Relaxed structures: Sr2MgAu

In Sr2MgAu, every Mg atom was replaced by Al, Ca or Cd. Each began in the structure of Sr2MgAu, and the atoms and the lattice relaxed within its symmetry.

Sr2MgAu (Amm2), relaxed in PBEsol (our DFT code):
{"group": "Amm2", "cell": {"a": 4.55, "b": 4.702, "c": 12.091}, "sites": [["Au", "2b", 0.5, 0, 0.423], ["Mg", "2a", 0, 0, 0.299], ["Sr", "2a", 0, 0, 0.9991], ["Sr", "2b", 0.5, 0, 0.7082]]}

Sr2MgAu (Amm2), relaxed in r2SCAN+SOC (our DFT code):
{"group": "Amm2", "cell": {"a": 4.584, "b": 4.794, "c": 12.189}, "sites": [["Au", "2b", 0.5, 0, 0.4214], ["Mg", "2a", 0, 0, 0.3018], ["Sr", "2a", 0, 0, 0.9986], ["Sr", "2b", 0.5, 0, 0.7076]]}

Sr2MgAu (Amm2), relaxed in WC (SIESTA):
{"group": "Amm2", "cell": {"a": 4.578, "b": 4.617, "c": 12.196}, "sites": [["Au", "2b", 0.5, 0, 0.4234], ["Mg", "2a", 0, 0, 0.2985], ["Sr", "2a", 0, 0, 0.0004], ["Sr", "2b", 0.5, 0, 0.7071]]}

Sr2AlAu (Amm2), relaxed in WC (SIESTA):
{"group": "Amm2", "cell": {"a": 4.535, "b": 4.756, "c": 11.281}, "sites": [["Al", "2a", 0, 0, 0.3041], ["Au", "2b", 0.5, 0, 0.4135], ["Sr", "2a", 0, 0, 0.0021], ["Sr", "2b", 0.5, 0, 0.7096]]}

Sr2CaAu (Amm2), relaxed in PBEsol (our DFT code):
{"group": "Amm2", "cell": {"a": 4.094, "b": 4.697, "c": 15.898}, "sites": [["Au", "2b", 0.5, 0, 0.4576], ["Ca", "2a", 0, 0, 0.3164], ["Sr", "2a", 0, 0, 0.9969], ["Sr", "2b", 0.5, 0, 0.6585]]}

Sr2CaAu (Amm2), relaxed in r2SCAN+SOC (our DFT code):
{"group": "Amm2", "cell": {"a": 4.132, "b": 4.773, "c": 16.172}, "sites": [["Au", "2b", 0.5, 0, 0.4582], ["Ca", "2a", 0, 0, 0.3183], ["Sr", "2a", 0, 0, 0.995], ["Sr", "2b", 0.5, 0, 0.6579]]}

Sr2CdAu (Amm2), relaxed in PBEsol (our DFT code):
{"group": "Amm2", "cell": {"a": 4.744, "b": 4.428, "c": 11.79}, "sites": [["Au", "2b", 0.5, 0, 0.5729], ["Cd", "2a", 0, 0, 0.7107], ["Sr", "2a", 0, 0, 0.0014], ["Sr", "2b", 0.5, 0, 0.2856]]}

Sr2CdAu (Amm2), relaxed in r2SCAN+SOC (our DFT code):
{"group": "Amm2", "cell": {"a": 4.761, "b": 4.513, "c": 11.927}, "sites": [["Au", "2b", 0.5, 0, 0.5726], ["Cd", "2a", 0, 0, 0.71], ["Sr", "2a", 0, 0, 0.0022], ["Sr", "2b", 0.5, 0, 0.2858]]}

Sr2CdAu (Amm2), relaxed in WC (SIESTA):
{"group": "Amm2", "cell": {"a": 4.761, "b": 4.378, "c": 11.861}, "sites": [["Au", "2b", 0.5, 0, 0.5713], ["Cd", "2a", 0, 0, 0.7121], ["Sr", "2a", 0, 0, 0.0006], ["Sr", "2b", 0.5, 0, 0.2866]]}

Sr2CdAu (Amm2), held on the lattice of Sr2MgAu, relaxed in r2SCAN (our DFT code):
{"group": "Amm2", "cell": {"a": 4.597, "b": 4.807, "c": 12.216}, "sites": [["Au", "2b", 0.5, 0, 0.4322], ["Cd", "2a", 0, 0, 0.2907], ["Sr", "2a", 0, 0, 0.9962], ["Sr", "2b", 0.5, 0, 0.7104]]}

Sr2CdAu (Amm2), held on the lattice of Sr2MgAu, relaxed in PBEsol (our DFT code):
{"group": "Amm2", "cell": {"a": 4.55, "b": 4.702, "c": 12.091}, "sites": [["Au", "2b", 0.5, 0, 0.4317], ["Cd", "2a", 0, 0, 0.2901], ["Sr", "2a", 0, 0, 0.9967], ["Sr", "2b", 0.5, 0, 0.7109]]}

Sr2CdAu (Amm2), held on the lattice of Sr2MgAu, relaxed in r2SCAN+SOC (our DFT code):
{"group": "Amm2", "cell": {"a": 4.585, "b": 4.793, "c": 12.188}, "sites": [["Au", "2b", 0.5, 0, 0.4317], ["Cd", "2a", 0, 0, 0.2914], ["Sr", "2a", 0, 0, 0.996], ["Sr", "2b", 0.5, 0, 0.7103]]}

Sr2CdAu (Amm2), held on the lattice of Sr2MgAu, relaxed in WC (SIESTA):
{"group": "Amm2", "cell": {"a": 4.578, "b": 4.617, "c": 12.196}, "sites": [["Au", "2b", 0.5, 0, 0.432], ["Cd", "2a", 0, 0, 0.2885], ["Sr", "2a", 0, 0, 0.9979], ["Sr", "2b", 0.5, 0, 0.7109]]}
